Relaxed structures: PdNi3Au3In3

One point defect at a time was put into PdNi3Au3In3: Ni vacancy (next to 5 Au, 3 In and 3 Ni); Au vacancy (next to 3 Au, 3 In and 5 Ni). The perfect cell has 30 atoms. Its lattice was held, and the atoms relaxed.

A neutral Ni vacancy (next to 5 Au, 3 In and 3 Ni) in PdNi3Au3In3 (P3m1), 30-atom cell, relaxed in r2SCAN (VASP):
{"group": "P31m", "cell": {"a": 7.489, "c": 10.669}, "sites": [["Au", "1a", 0, 0, 0.1896], ["Au", "1a", 0, 0, 0.6596], ["Au", "2b", "1/3", "2/3", 0.1917], ["Au", "2b", "1/3", "2/3", 0.6795], ["Au", "3c", 0, 0.3154, 0.5013], ["In", "3c", 0, 0.3346, 0.9995], ["In", "3c", 0, 0.6713, 0.3289], ["In", "3c", 0, 0.673, 0.8075], ["Ni", "1a", 0, 0, 0.9192], ["Ni", "2b", "1/3", "2/3", 0.4398], ["Ni", "2b", "1/3", "2/3", 0.9271], ["Ni", "3c", 0, 0.6488, 0.5664], ["Pd", "3c", 0, 0.6685, 0.07]]}

A neutral Ni vacancy (next to 5 Au, 3 In and 3 Ni) in PdNi3Au3In3 (P3m1), 30-atom cell, relaxed in PBEsol (VASP):
{"group": "P31m", "cell": {"a": 7.437, "c": 10.588}, "sites": [["Au", "1a", 0, 0, 0.3418], ["Au", "1a", 0, 0, 0.8124], ["Au", "2b", "1/3", "2/3", 0.3212], ["Au", "2b", "1/3", "2/3", 0.8093], ["Au", "3c", 0, 0.6846, 0.4976], ["In", "3c", 0, 0.3267, 0.1925], ["In", "3c", 0, 0.3274, 0.6712], ["In", "3c", 0, 0.6659, 0.9995], ["Ni", "1a", 0, 0, 0.0801], ["Ni", "2b", "1/3", "2/3", 0.0727], ["Ni", "2b", "1/3", "2/3", 0.5609], ["Ni", "3c", 0, 0.3516, 0.4334], ["Pd", "3c", 0, 0.3322, 0.9299]]}

A neutral Au vacancy (next to 3 Au, 3 In and 5 Ni) in PdNi3Au3In3 (P3m1), 30-atom cell, relaxed in r2SCAN (VASP):
{"group": "P31m", "cell": {"a": 7.489, "c": 10.669}, "sites": [["Au", "1a", 0, 0, 0.2002], ["Au", "2b", "1/3", "2/3", 0.187], ["Au", "2b", "1/3", "2/3", 0.6776], ["Au", "3c", 0, 0.3288, 0.5116], ["In", "3c", 0, 0.3412, 0.9959], ["In", "3c", 0, 0.663, 0.325], ["In", "3c", 0, 0.6911, 0.8016], ["Ni", "1a", 0, 0, 0.4523], ["Ni", "1a", 0, 0, 0.9349], ["Ni", "2b", "1/3", "2/3", 0.4357], ["Ni", "2b", "1/3", "2/3", 0.9228], ["Ni", "3c", 0, 0.6615, 0.563], ["Pd", "3c", 0, 0.6747, 0.0665]]}

A neutral Au vacancy (next to 3 Au, 3 In and 5 Ni) in PdNi3Au3In3 (P3m1), 30-atom cell, relaxed in PBEsol (VASP):
{"group": "P31m", "cell": {"a": 7.437, "c": 10.588}, "sites": [["Au", "1a", 0, 0, 0.8005], ["Au", "2b", "1/3", "2/3", 0.3239], ["Au", "2b", "1/3", "2/3", 0.8146], ["Au", "3c", 0, 0.6695, 0.4877], ["In", "3c", 0, 0.3097, 0.1982], ["In", "3c", 0, 0.3365, 0.6753], ["In", "3c", 0, 0.6587, 0.0028], ["Ni", "1a", 0, 0, 0.0634], ["Ni", "1a", 0, 0, 0.5457], ["Ni", "2b", "1/3", "2/3", 0.0777], ["Ni", "2b", "1/3", "2/3", 0.5656], ["Ni", "3c", 0, 0.3368, 0.437], ["Pd", "3c", 0, 0.3251, 0.9332]]}
